Relaxed structures: InSnGaF6

In InSnGaF6, every In atom was replaced by Ag, Hg or Tl. Each began in the structure of InSnGaF6, and the atoms and the lattice relaxed within its symmetry.

InSnGaF6 (P3), relaxed in rev-vdW-DF2 (VASP):
{"group": "P3", "cell": {"a": 5.764, "c": 5.079}, "sites": [["F", "3d", 0.0066, 0.4703, 0.25], ["F", "3d", 0.122, 0.7693, 0.662], ["Ga", "1b", "1/3", "2/3", 0.4581], ["In", "1a", 0, 0, 0.0318], ["Sn", "1c", "2/3", "1/3", 0.5493]]}

InSnGaF6 (P3), relaxed in LDA (SIESTA):
{"group": "P3", "cell": {"a": 5.609, "c": 4.648}, "sites": [["F", "3d", 0.1223, 0.7757, 0.6643], ["F", "3d", 0.4719, 0.0018, 0.2253], ["Ga", "1b", "1/3", "2/3", 0.4412], ["In", "1a", 0, 0, 0.0805], ["Sn", "1c", "2/3", "1/3", 0.5849]]}

AgSnGaF6 (P3), relaxed in rev-vdW-DF2 (VASP):
{"group": "P3", "cell": {"a": 5.641, "c": 4.464}, "sites": [["Ag", "1a", 0, 0, 0.0855], ["F", "3d", 0.1042, 0.7569, 0.6672], ["F", "3d", 0.4317, 0, 0.2153], ["Ga", "1b", "1/3", "2/3", 0.4317], ["Sn", "1c", "2/3", "1/3", 0.6106]]}

AgSnGaF6 (P3), relaxed in LDA (SIESTA):
{"group": "P3", "cell": {"a": 5.454, "c": 4.205}, "sites": [["Ag", "1a", 0, 0, 0.1527], ["F", "3d", 0.1134, 0.778, 0.6529], ["F", "3d", 0.4451, 0.0077, 0.1766], ["Ga", "1b", "1/3", "2/3", 0.4064], ["Sn", "1c", "2/3", "1/3", 0.7277]]}

HgSnGaF6 (P3), unstable to distortion according to a learned potential, relaxed in rev-vdW-DF2 (VASP):
{"group": "P3", "cell": {"a": 5.704, "c": 4.666}, "sites": [["F", "3d", 0.0012, 0.461, 0.223], ["F", "3d", 0.1177, 0.7695, 0.6638], ["Ga", "1b", "1/3", "2/3", 0.4416], ["Hg", "1a", 0, 0, 0.0915], ["Sn", "1c", "2/3", "1/3", 0.582]]}

HgSnGaF6 (P3), unstable to distortion according to a learned potential, relaxed in r2SCAN+rVV10 (VASP):
{"group": "P3", "cell": {"a": 5.625, "c": 4.563}, "sites": [["F", "3d", 0.1372, 0.7939, 0.6653], ["F", "3d", 0.4781, 0.0024, 0.2204], ["Ga", "1b", "1/3", "2/3", 0.4419], ["Hg", "1a", 0, 0, 0.0977], ["Sn", "1c", "2/3", "1/3", 0.5788]]}

TlSnGaF6 (P3), relaxed in rev-vdW-DF2 (VASP):
{"group": "P3", "cell": {"a": 5.753, "c": 5.117}, "sites": [["F", "3d", 0.0057, 0.4698, 0.2484], ["F", "3d", 0.1185, 0.7663, 0.655], ["Ga", "1b", "1/3", "2/3", 0.4559], ["Sn", "1c", "2/3", "1/3", 0.5523], ["Tl", "1a", 0, 0, 0.057]]}

TlSnGaF6 (P3), relaxed in r2SCAN+rVV10 (VASP):
{"group": "P3", "cell": {"a": 5.68, "c": 4.904}, "sites": [["F", "3d", 0.0005, 0.4847, 0.2416], ["F", "3d", 0.1433, 0.7969, 0.6568], ["Ga", "1b", "1/3", "2/3", 0.4538], ["Sn", "1c", "2/3", "1/3", 0.5554], ["Tl", "1a", 0, 0, 0.0709]]}

TlSnGaF6 (P3), relaxed in LDA (SIESTA):
{"group": "P3", "cell": {"a": 5.604, "c": 4.684}, "sites": [["F", "3d", 0.1251, 0.7804, 0.6578], ["F", "3d", 0.4779, 0.0027, 0.2255], ["Ga", "1b", "1/3", "2/3", 0.4412], ["Sn", "1c", "2/3", "1/3", 0.5836], ["Tl", "1a", 0, 0, 0.1008]]}

AgSnGaF6 (P3), held on the lattice of InSnGaF6, relaxed in rev-vdW-DF2 (VASP):
{"group": "P3", "cell": {"a": 5.764, "c": 5.08}, "sites": [["Ag", "1a", 0, 0, 0.0023], ["F", "3d", 0.0162, 0.4239, 0.2536], ["F", "3d", 0.0961, 0.7346, 0.6681], ["Ga", "1b", "1/3", "2/3", 0.4565], ["Sn", "1c", "2/3", "1/3", 0.5513]]}

AgSnGaF6 (P3), held on the lattice of InSnGaF6, relaxed in r2SCAN+rVV10 (VASP):
{"group": "P3", "cell": {"a": 5.699, "c": 4.886}, "sites": [["Ag", "1a", 0, 0, 0.0203], ["F", "3d", 0.0086, 0.4335, 0.2469], ["F", "3d", 0.1062, 0.7516, 0.6663], ["Ga", "1b", "1/3", "2/3", 0.454], ["Sn", "1c", "2/3", "1/3", 0.5615]]}

AgSnGaF6 (P3), held on the lattice of InSnGaF6, relaxed in LDA (SIESTA):
{"group": "P3", "cell": {"a": 5.608, "c": 4.649}, "sites": [["Ag", "1a", 0, 0, 0.0514], ["F", "3d", 0.0048, 0.4232, 0.2302], ["F", "3d", 0.1008, 0.7498, 0.668], ["Ga", "1b", "1/3", "2/3", 0.4404], ["Sn", "1c", "2/3", "1/3", 0.589]]}
